Relaxed structures: LiBiZr2Se6

Hydrostatic pressure was applied to LiBiZr2Se6. The atoms and the lattice relaxed at each pressure.

LiBiZr2Se6 (Pmm2), at 0.5 GPa, relaxed in PBEsol (GPAW):
{"group": "Pmm2", "cell": {"a": 5.129, "b": 10.313, "c": 5.306}, "sites": [["Bi", "1a", 0, 0, 0.8622], ["Li", "1b", 0, 0.5, 0.6735], ["Se", "1c", 0.5, 0, 0.6108], ["Se", "1d", 0.5, 0.5, 0.5406], ["Se", "2g", 0, 0.2066, 0.5242], ["Se", "2h", 0.5, 0.2483, 0.9919], ["Zr", "2h", 0.5, 0.2532, 0.4502]]}

LiBiZr2Se6 (Pmm2), at 1 GPa, relaxed in PBEsol (GPAW):
{"group": "Pmm2", "cell": {"a": 5.112, "b": 10.281, "c": 5.282}, "sites": [["Bi", "1a", 0, 0, 0.8662], ["Li", "1b", 0, 0.5, 0.6771], ["Se", "1c", 0.5, 0, 0.6124], ["Se", "1d", 0.5, 0.5, 0.5409], ["Se", "2g", 0, 0.2054, 0.5229], ["Se", "2h", 0.5, 0.2493, 0.9894], ["Zr", "2h", 0.5, 0.2532, 0.4492]]}

LiBiZr2Se6 (Pmm2), at 1.5 GPa, relaxed in PBEsol (GPAW):
{"group": "Pmm2", "cell": {"a": 5.094, "b": 10.248, "c": 5.263}, "sites": [["Bi", "1a", 0, 0, 0.87], ["Li", "1b", 0, 0.5, 0.6807], ["Se", "1c", 0.5, 0, 0.614], ["Se", "1d", 0.5, 0.5, 0.5414], ["Se", "2g", 0, 0.2044, 0.5219], ["Se", "2h", 0.5, 0.2503, 0.987], ["Zr", "2h", 0.5, 0.2532, 0.4479]]}

LiBiZr2Se6 (Pmm2), at 2 GPa, relaxed in PBEsol (GPAW):
{"group": "Pmm2", "cell": {"a": 5.077, "b": 10.213, "c": 5.246}, "sites": [["Bi", "1a", 0, 0, 0.8737], ["Li", "1b", 0, 0.5, 0.6844], ["Se", "1c", 0.5, 0, 0.6156], ["Se", "1d", 0.5, 0.5, 0.542], ["Se", "2g", 0, 0.2034, 0.521], ["Se", "2h", 0.5, 0.2511, 0.9846], ["Zr", "2h", 0.5, 0.2531, 0.4464]]}
